Relaxed structures: Ba2CdS3

In Ba2CdS3, one Ba atom in 16 (10-fold site) was replaced by Ca, Sc or Sr. All runs used one cell of 48 atoms, in which the atoms and the lattice relaxed.

Ba2CdS3 (Pnma), relaxed in r2SCAN+D3(BJ):
{"group": "Pnma", "cell": {"a": 8.927, "b": 4.343, "c": 17.259}, "sites": [["Ba", "4c", 0.079, 0.75, 0.2147], ["Ba", "4c", 0.2353, 0.75, 0.9575], ["Cd", "4c", 0.121, 0.75, 0.6309], ["S", "4c", 0.0155, 0.75, 0.4038], ["S", "4c", 0.1203, 0.25, 0.0721], ["S", "4c", 0.1838, 0.75, 0.7748]]}

Ca substituting for Ba (10-fold site) in Ba2CdS3 (Pnma), 1 in 16, relaxed in r2SCAN:
48
Lattice="0 -8.7213 0 8.9699 0 0.018 0.0347 4.3606 17.2326" pbc="T T T"
Ba 2.114 -7.631 0.756
Ba 2.108 -3.27 0.751
S 7.873 -7.631 1.299
S 7.89 -3.27 1.261
S 4.357 -5.462 1.699
S 4.357 -1.079 1.699
Cd 5.576 -3.27 2.268
Cd 5.576 -7.631 2.351
Ba 8.252 -5.456 3.768
Ba 8.252 -1.085 3.768
S 1.641 -7.631 3.918
S 1.619 -3.27 3.928
S 6.116 -3.27 4.753
S 6.142 1.09 4.876
Ba 3.761 -5.449 4.955
Ba 3.761 -1.092 4.955
Cd 1.034 -3.27 6.422
Cd 1.059 1.09 6.416
S 8.783 -5.485 7.025
S 8.783 -1.056 7.025
S 3.377 -3.27 7.394
S 3.432 1.09 7.384
Ba 6.596 -3.27 7.866
Ca 6.386 1.09 7.877
Ba 2.399 -5.459 9.356
Ba 2.399 -1.082 9.356
S 5.643 -5.601 9.713
S 5.643 -0.94 9.713
S 0.135 -3.27 10.262
S 0.245 1.09 10.296
Cd 7.917 -5.491 10.805
Cd 7.917 -1.05 10.805
Ba 5.281 -3.27 12.291
Ba 5.252 1.09 12.29
S 2.925 -5.433 12.485
S 2.925 -1.108 12.485
S 7.369 -1.087 13.317
S 7.369 3.268 13.317
Ba 0.755 -3.27 13.496
Ba 0.768 1.09 13.508
Cd 3.451 -1.095 14.981
Cd 3.451 3.275 14.981
S 4.687 -3.27 15.556
S 4.662 1.09 15.586
S 1.131 -1.096 15.985
S 1.131 3.277 15.985
Ba 6.905 -1.094 16.516
Ba 6.905 3.274 16.516

Ca substituting for Ba (10-fold site) in Ba2CdS3 (Pnma), 1 in 16, relaxed in PBEsol:
48
Lattice="0 -8.5973 0 8.8196 0 0.0134 0.0258 4.2987 16.9392" pbc="T T T"
Ba 2.091 -7.523 0.726
Ba 2.085 -3.224 0.727
S 7.787 -3.224 1.238
S 7.771 -7.523 1.27
S 4.279 -5.384 1.651
S 4.279 -1.064 1.651
Cd 5.489 -3.224 2.232
Cd 5.491 -7.523 2.315
Ba 8.134 -5.378 3.693
Ba 8.134 -1.07 3.693
S 1.643 -7.523 3.826
S 1.621 -3.224 3.843
S 6.042 -3.224 4.69
S 6.072 1.075 4.805
Ba 3.723 -5.374 4.876
Ba 3.723 -1.074 4.876
Cd 1.016 -3.224 6.304
Cd 1.061 1.075 6.295
S 8.625 -5.412 6.915
S 8.625 -1.036 6.915
S 3.34 -3.224 7.266
S 3.404 1.075 7.258
Ba 6.487 -3.224 7.746
Ca 6.382 1.075 7.778
Ba 2.338 -5.385 9.179
Ba 2.338 -1.063 9.179
S 5.51 -5.516 9.554
S 5.51 -0.932 9.554
S 0.138 -3.224 10.072
S 0.196 1.075 10.07
Cd 7.764 -5.399 10.636
Cd 7.764 -1.049 10.636
Ba 5.156 -3.224 12.071
Ba 5.138 1.075 12.073
S 2.833 -5.361 12.25
S 2.833 -1.087 12.25
S 7.208 -1.075 13.114
S 7.208 3.224 13.114
Ba 0.716 -3.224 13.274
Ba 0.722 1.075 13.275
Cd 3.375 -1.076 14.717
Cd 3.375 3.225 14.717
S 4.6 -3.224 15.298
S 4.583 1.075 15.332
S 1.074 -1.077 15.71
S 1.074 3.227 15.71
Ba 6.767 -1.078 16.245
Ba 6.767 3.227 16.245

Ca substituting for Ba (10-fold site) in Ba2CdS3 (Pnma), 1 in 16, relaxed in r2SCAN+D3(BJ):
48
Lattice="0 -8.6729 0 8.9072 0 0.0172 0.0331 4.3365 17.1099" pbc="T T T"
Ba 2.101 -7.589 0.75
Ba 2.095 -3.252 0.75
S 7.83 -7.589 1.287
S 7.848 -3.252 1.251
S 4.324 -5.432 1.68
S 4.324 -1.073 1.68
Cd 5.537 -3.252 2.249
Cd 5.539 -7.589 2.338
Ba 8.206 -5.426 3.732
Ba 8.206 -1.079 3.732
S 1.647 -7.589 3.883
S 1.622 -3.252 3.901
S 6.089 -3.252 4.725
S 6.12 1.084 4.85
Ba 3.751 -5.421 4.931
Ba 3.751 -1.084 4.931
Cd 1.017 -3.252 6.382
Cd 1.061 1.084 6.372
S 8.708 -5.461 6.983
S 8.708 -1.043 6.983
S 3.357 -3.252 7.344
S 3.424 1.084 7.333
Ba 6.54 -3.252 7.812
Ca 6.42 1.084 7.828
Ba 2.38 -5.432 9.289
Ba 2.38 -1.072 9.289
S 5.59 -5.57 9.643
S 5.59 -0.935 9.643
S 0.14 -3.252 10.181
S 0.219 1.084 10.193
Cd 7.856 -5.452 10.73
Cd 7.856 -1.053 10.73
Ba 5.226 -3.252 12.184
Ba 5.203 1.084 12.193
S 2.884 -5.406 12.389
S 2.884 -1.099 12.389
S 7.299 -1.084 13.229
S 7.299 3.252 13.229
Ba 0.737 -3.252 13.409
Ba 0.746 1.084 13.415
Cd 3.424 -1.087 14.874
Cd 3.424 3.255 14.874
S 4.653 -3.252 15.447
S 4.632 1.084 15.481
S 1.109 -1.088 15.871
S 1.109 3.256 15.871
Ba 6.853 -1.088 16.396
Ba 6.853 3.257 16.396

Sc substituting for Ba (10-fold site) in Ba2CdS3 (Pnma), 1 in 16, relaxed in r2SCAN:
48
Lattice="0 -8.8259 0 8.9993 0 0.0158 0.0295 4.413 17.0378" pbc="T T T"
Ba 2.135 -3.31 0.7
Ba 2.137 -7.723 0.77
S 7.938 -3.31 1.234
S 7.857 -7.723 1.384
S 4.403 -5.51 1.677
S 4.403 -1.109 1.677
Cd 5.59 -3.31 2.189
Cd 5.541 -7.723 2.457
Ba 8.291 -5.496 3.75
S 1.668 -3.31 3.821
Ba 8.291 -1.124 3.75
S 1.636 -7.723 3.908
S 6.151 -3.31 4.68
Ba 3.773 -5.504 4.861
Ba 3.773 -1.115 4.861
S 6.295 1.103 5.279
Cd 1.194 -3.31 6.317
Cd 0.83 1.103 6.336
S 8.979 -5.446 6.967
S 8.979 -1.174 6.967
S 3.515 -3.31 7.342
S 3.347 1.103 7.313
Ba 6.718 -3.31 7.709
Sc 5.745 1.103 7.79
Ba 2.356 -5.475 9.242
Ba 2.356 -1.144 9.242
S 5.684 -5.812 9.416
S 5.684 -0.808 9.416
S 9.014 -3.31 10.169
S 0.34 1.103 10.22
Cd 7.949 -5.634 10.612
Cd 7.949 -0.985 10.612
Ba 5.324 -3.31 12.212
Ba 5.242 1.103 12.165
S 2.966 -5.469 12.315
S 2.966 -1.151 12.315
S 7.374 -1.076 13.119
S 7.374 3.283 13.119
Ba 0.744 -3.31 13.319
Ba 0.782 1.103 13.362
Cd 3.471 -1.122 14.822
Cd 3.471 3.328 14.822
S 4.712 -3.31 15.37
S 4.65 1.103 15.384
S 1.132 -1.14 15.792
S 1.132 3.346 15.792
Ba 6.915 -1.116 16.365
Ba 6.915 3.322 16.365

Sc substituting for Ba (10-fold site) in Ba2CdS3 (Pnma), 1 in 16, relaxed in PBEsol:
48
Lattice="0 -8.7013 0 8.831 0 0.018 0.0336 4.3506 16.7456" pbc="T T T"
Ba 2.109 -7.614 0.738
Ba 2.111 -3.263 0.68
S 7.817 -3.263 1.219
S 7.748 -7.614 1.351
S 4.326 -5.453 1.66
S 4.326 -1.073 1.66
Cd 5.495 -3.263 2.175
Cd 5.468 -7.614 2.418
Ba 8.157 -5.415 3.678
S 1.649 -3.263 3.749
Ba 8.157 -1.111 3.678
S 1.637 -7.614 3.816
S 6.059 -3.263 4.633
Ba 3.709 -5.413 4.79
Ba 3.709 -1.113 4.79
S 6.157 1.088 5.062
Cd 1.121 -3.263 6.219
Cd 0.849 1.088 6.217
S 8.752 -5.397 6.868
S 8.752 -1.129 6.868
S 3.443 -3.263 7.211
S 3.335 1.088 7.17
Ba 6.58 -3.263 7.611
Sc 5.724 1.088 7.637
Ba 2.311 -5.407 9.074
Ba 2.311 -1.119 9.074
S 5.553 -5.738 9.264
S 5.553 -0.788 9.264
S 0.035 -3.263 9.961
S 0.338 1.088 10.03
Cd 7.799 -5.547 10.447
Cd 7.799 -0.979 10.447
Ba 5.211 -3.263 12.007
Ba 5.138 1.088 11.956
S 2.893 -5.396 12.09
S 2.893 -1.13 12.09
S 7.223 -1.064 12.924
S 7.223 3.239 12.924
Ba 0.725 -3.263 13.095
Ba 0.757 1.088 13.134
Cd 3.413 -1.103 14.565
Cd 3.413 3.278 14.565
S 4.633 -3.263 15.126
S 4.579 1.088 15.156
S 1.092 -1.118 15.526
S 1.092 3.293 15.526
Ba 6.788 -1.098 16.092
Ba 6.788 3.273 16.092

Sc substituting for Ba (10-fold site) in Ba2CdS3 (Pnma), 1 in 16, relaxed in r2SCAN+D3(BJ):
48
Lattice="0 -8.7723 0 8.9289 0 0.0212 0.0397 4.3861 16.9181" pbc="T T T"
Ba 2.122 -3.29 0.7
Ba 2.119 -7.676 0.767
S 7.888 -3.29 1.23
S 7.808 -7.676 1.373
S 4.367 -5.484 1.664
S 4.367 -1.096 1.664
Cd 5.546 -3.29 2.177
Cd 5.504 -7.676 2.454
Ba 8.236 -5.462 3.72
Ba 8.236 -1.117 3.72
S 1.663 -3.29 3.8
S 1.636 -7.676 3.877
S 6.113 -3.29 4.657
Ba 3.751 -5.47 4.837
Ba 3.751 -1.11 4.837
S 6.258 1.097 5.204
Cd 1.162 -3.29 6.286
Cd 0.833 1.097 6.297
S 8.882 -5.424 6.94
S 8.882 -1.155 6.94
S 3.488 -3.29 7.291
S 3.345 1.097 7.254
Ba 6.656 -3.29 7.666
Sc 5.747 1.097 7.73
Ba 2.35 -5.446 9.18
Ba 2.35 -1.133 9.18
S 5.634 -5.773 9.363
S 5.634 -0.806 9.363
S 0.033 -3.29 10.076
S 0.345 1.097 10.134
Cd 7.897 -5.596 10.541
Cd 7.897 -0.983 10.541
Ba 5.286 -3.29 12.098
Ba 5.203 1.097 12.075
S 2.94 -5.437 12.226
S 2.94 -1.142 12.226
S 7.316 -1.071 13.038
S 7.316 3.264 13.038
Ba 0.74 -3.29 13.234
Ba 0.778 1.097 13.274
Cd 3.457 -1.116 14.722
Cd 3.457 3.309 14.722
S 4.692 -3.29 15.266
S 4.63 1.097 15.292
S 1.123 -1.131 15.685
S 1.123 3.324 15.685
Ba 6.873 -1.11 16.248
Ba 6.873 3.303 16.248

Sr substituting for Ba (10-fold site) in Ba2CdS3 (Pnma), 1 in 16, relaxed in r2SCAN:
48
Lattice="0 -8.7266 0 8.9698 0 0.0061 0.0117 4.3633 17.3037" pbc="T T T"
Ba 2.113 -7.636 0.743
Ba 2.107 -3.272 0.746
S 7.876 -7.636 1.272
S 7.884 -3.272 1.255
S 4.352 -5.46 1.689
S 4.352 -1.085 1.689
Cd 5.575 -7.636 2.32
Cd 5.572 -3.272 2.273
Ba 8.252 -5.458 3.749
Ba 8.252 -1.087 3.749
S 1.641 -7.636 3.915
S 1.625 -3.272 3.93
S 6.12 -3.272 4.761
S 6.138 1.091 4.825
Ba 3.77 -5.456 4.96
Ba 3.77 -1.089 4.96
Cd 1.047 -3.272 6.418
Cd 1.086 1.091 6.411
S 8.795 -5.48 7.015
S 8.795 -1.065 7.015
S 3.372 -3.272 7.415
S 3.421 1.091 7.409
Ba 6.583 -3.272 7.906
Sr 6.6 1.091 7.939
Ba 2.384 -5.464 9.385
Ba 2.384 -1.081 9.385
S 5.604 -5.523 9.827
S 5.604 -1.022 9.827
S 0.141 -3.272 10.312
S 0.144 1.091 10.29
Cd 7.893 -5.46 10.889
Cd 7.893 -1.085 10.889
Ba 5.227 -3.272 12.347
Ba 5.224 1.091 12.348
S 2.874 -5.451 12.54
S 2.874 -1.094 12.54
S 7.343 -1.093 13.387
S 7.343 3.274 13.387
Ba 0.731 -3.272 13.569
Ba 0.73 1.091 13.567
Cd 3.417 -1.09 15.034
Cd 3.417 3.271 15.034
S 4.643 -3.272 15.618
S 4.637 1.091 15.637
S 1.103 -1.091 16.051
S 1.103 3.272 16.051
Ba 6.873 -1.093 16.577
Ba 6.873 3.275 16.577

Sr substituting for Ba (10-fold site) in Ba2CdS3 (Pnma), 1 in 16, relaxed in PBEsol:
48
Lattice="0 -8.6029 0 8.8248 0 0.0049 0.0095 4.3014 17.0058" pbc="T T T"
Ba 2.09 -7.528 0.717
Ba 2.085 -3.226 0.721
S 7.778 -7.528 1.249
S 7.785 -3.226 1.234
S 4.277 -5.383 1.643
S 4.277 -1.069 1.643
Cd 5.489 -3.226 2.237
Cd 5.492 -7.528 2.282
Ba 8.137 -5.381 3.679
Ba 8.137 -1.072 3.679
S 1.641 -7.528 3.826
S 1.626 -3.226 3.84
S 6.047 -3.226 4.698
S 6.065 1.075 4.759
Ba 3.728 -5.379 4.875
Ba 3.728 -1.073 4.875
Cd 1.038 -3.226 6.3
Cd 1.077 1.075 6.293
S 8.651 -5.401 6.908
S 8.651 -1.051 6.908
S 3.346 -3.226 7.285
S 3.393 1.075 7.28
Ba 6.489 -3.226 7.784
Sr 6.505 1.075 7.817
Ba 2.331 -5.386 9.211
Ba 2.331 -1.067 9.211
S 5.481 -5.442 9.663
S 5.481 -1.01 9.663
S 0.143 -3.226 10.12
S 0.137 1.075 10.091
Cd 7.756 -5.381 10.71
Cd 7.756 -1.071 10.71
Ba 5.122 -3.226 12.13
Ba 5.119 1.075 12.134
S 2.798 -5.375 12.304
S 2.798 -1.077 12.304
S 7.197 -1.078 13.179
S 7.197 3.228 13.179
Ba 0.7 -3.226 13.34
Ba 0.698 1.075 13.336
Cd 3.352 -1.074 14.771
Cd 3.352 3.225 14.771
S 4.57 -3.226 15.364
S 4.566 1.075 15.384
S 1.055 -1.075 15.774
S 1.055 3.225 15.774
Ba 6.749 -1.078 16.303
Ba 6.749 3.228 16.303

Sr substituting for Ba (10-fold site) in Ba2CdS3 (Pnma), 1 in 16, relaxed in r2SCAN+D3(BJ):
48
Lattice="0 -8.6789 0 8.9097 0 0.0061 0.0117 4.3395 17.1821" pbc="T T T"
Ba 2.1 -7.594 0.739
Ba 2.096 -3.255 0.743
S 7.844 -3.255 1.246
S 7.836 -7.594 1.263
S 4.321 -5.431 1.67
S 4.321 -1.078 1.67
Cd 5.539 -7.594 2.304
Cd 5.536 -3.255 2.255
Ba 8.209 -5.428 3.715
Ba 8.209 -1.081 3.715
S 1.647 -7.594 3.883
S 1.63 -3.255 3.897
S 6.094 -3.255 4.733
S 6.114 1.085 4.799
Ba 3.757 -5.426 4.932
Ba 3.757 -1.083 4.932
Cd 1.038 -3.255 6.376
Cd 1.081 1.085 6.369
S 8.733 -5.451 6.973
S 8.733 -1.058 6.973
S 3.361 -3.255 7.364
S 3.413 1.085 7.358
Ba 6.539 -3.255 7.851
Sr 6.559 1.085 7.88
Ba 2.366 -5.434 9.32
Ba 2.366 -1.075 9.32
S 5.553 -5.493 9.758
S 5.553 -1.016 9.758
S 0.142 -3.255 10.233
S 0.142 1.085 10.208
Cd 7.839 -5.43 10.811
Cd 7.839 -1.08 10.811
Ba 5.18 -3.255 12.248
Ba 5.177 1.085 12.254
S 2.839 -5.422 12.446
S 2.839 -1.087 12.446
S 7.278 -1.087 13.299
S 7.278 3.257 13.299
Ba 0.715 -3.255 13.482
Ba 0.713 1.085 13.479
Cd 3.394 -1.084 14.93
Cd 3.394 3.253 14.93
S 4.614 -3.255 15.514
S 4.609 1.085 15.534
S 1.083 -1.084 15.939
S 1.083 3.254 15.939
Ba 6.826 -1.088 16.459
Ba 6.826 3.257 16.459
